Ba3HgMnO6 (R-3c)

The starting structure is that of Sr3CoZnO6 (R-3c), with Co replaced by Mn, Zn replaced by Hg, and Sr replaced by Ba.

Method
VASP relaxed the atoms and the lattice in PBE+U, with PBE PAW potentials (O, Mn_pv, Ba_sv_GW, Hg), a 520 eV cutoff, Gaussian smearing of 0.05 eV, U = 3.9 eV on Mn d and 3×3×3 k-points along the computed cell's own vectors. r2SCAN was run once at that geometry, with no U, from the same starting spins. The spins are collinear and spin–orbit coupling is left out, so no moment has an orbital part. An atom's moment is the part within a sphere round it, so the atoms' moments needn't add up to the cell's. In a test, such moments on V to Ni lay typically 0.2 to 0.4 μB from measured ordered moments. In a test, a search of spin orders like the one below ended with antiparallel spins for three in four known antiferromagnets, and with parallel ones for seven in eight ferromagnets.

Computing times, on virtual CPUs of a shared Intel Xeon server
Method | k-points | Work | Runs | Total CPU time
PBE+U (VASP) | 3×3×3 | 1 cell of 22 atoms, relaxed | 4 | 49 min
r2SCAN (VASP) | 3×3×3 | 1 cell of 22 atoms, fixed geometry | 1 | 34 min
A total includes any relaxation, mostly from another method's geometry, and further runs for band edges, spin states, other properties or references, whose cells and meshes can differ.

The PBE+U formation energy is against the pure elements, each relaxed by the same method but with no U on Mn. It includes the fitted corrections of Wang et al. (2021) that the Materials Project uses: −0.687 eV for each O and −1.668 eV for each Mn. In a test on known compounds, such values lay typically 0.05 eV per atom from measured enthalpies, and over 0.18 in one case of ten. It doesn't show whether the crystal is stable against other compounds.

Structure
The crystal is trigonal (R-3c). Its 22-atom cell in extended XYZ format, in Å:
22
Lattice="5.0793 2.9325 4.0213 -5.0793 2.9325 4.0213 0 -5.8651 4.0213" pbc="T T T"
O 0.681 1.456 4.867
O -1.601 -0.138 4.867
O 0.92 -1.318 4.867
O -3.478 -3.07 6.877
O 4.398 -1.477 6.877
O -0.92 4.547 6.877
O -0.681 -1.456 7.197
O 1.601 0.138 7.197
O -0.92 1.318 7.197
O 3.478 3.07 5.187
O -4.398 1.477 5.187
O 0.92 -4.547 5.187
Mn 0 0 6.032
Mn 0 0 0
Ba 1.82 -2.712 7.037
Ba 1.438 2.933 7.037
Ba -3.259 -0.221 7.037
Ba -1.438 -2.933 5.027
Ba 3.259 0.221 5.027
Ba -1.82 2.712 5.027
Hg 0 0 3.016
Hg 0 0 9.048

Spin moments in μB, in the same order of atoms:
PBE+U: −0.05 −0.05 −0.05 0.05 0.05 0.05 −0.05 −0.05 −0.05 0.05 0.05 0.05 3.17 −3.17 0.00 0.00 0.00 0.00 0.00 0.00 0.00 0.00
r2SCAN: −0.02 −0.02 −0.02 0.02 0.02 0.02 −0.02 −0.02 −0.02 0.02 0.02 0.02 2.93 −2.93 0.00 0.00 0.00 0.00 0.00 0.00 0.00 0.00

Results
Net spin moment of the 22-atom cell: PBE+U gives 0.00 μB, r2SCAN gives 0.00 μB
Formation energy: PBE+U gives −2.358 eV/atom
Volume: PBE+U gives 16.34 Å³ per atom

In PBE+U the state given has antiparallel spins that cancel, and a gap at the computed k-points. Its spins started with sizes of 5 μB on Mn. The crystal was first relaxed from a start with parallel spins, and one other pattern of signs was then tried at that geometry. That lay 4 meV per atom of Mn below the first state, so it was relaxed in its turn and is the one given. The first had parallel spins, with a net moment of 6.00 μB for this cell. So small a difference leaves the true order open. The relaxation kept the symmetry of the atoms and their starting spins. Any distortions of under 0.02 Å were then averaged out.